Relaxed structures: SiS2

In SiS2, a fraction x of the Si atoms was replaced by Hf. Every composition used one cell of 9 atoms with 3 of these sites, and the atoms and the lattice relaxed.

HfSi2S6 (P-31m), relaxed in rev-vdW-DF2 (VASP):
{"group": "P-31m", "cell": {"a": 5.932, "c": 5.912}, "sites": [["Hf", "1a", 0, 0, 0], ["S", "6k", 0, 0.3614, 0.2295], ["Si", "2c", "1/3", "2/3", 0]]}

HfSi2S6 (P-31m), relaxed in r2SCAN+rVV10 (VASP):
{"group": "P-31m", "cell": {"a": 5.918, "c": 5.96}, "sites": [["Hf", "1a", 0, 0, 0], ["S", "6k", 0, 0.3618, 0.2255], ["Si", "2c", "1/3", "2/3", 0]]}

Hf2SiS6 (P-31m), relaxed in rev-vdW-DF2 (VASP):
{"group": "P-31m", "cell": {"a": 6.139, "c": 5.86}, "sites": [["Hf", "2c", "1/3", "2/3", 0], ["S", "6k", 0, 0.309, 0.2372], ["Si", "1a", 0, 0, 0]]}

Hf2SiS6 (P-31m), relaxed in r2SCAN+rVV10 (VASP):
{"group": "P-31m", "cell": {"a": 6.138, "c": 5.907}, "sites": [["Hf", "2c", "1/3", "2/3", 0], ["S", "6k", 0, 0.3082, 0.2328], ["Si", "1a", 0, 0, 0]]}
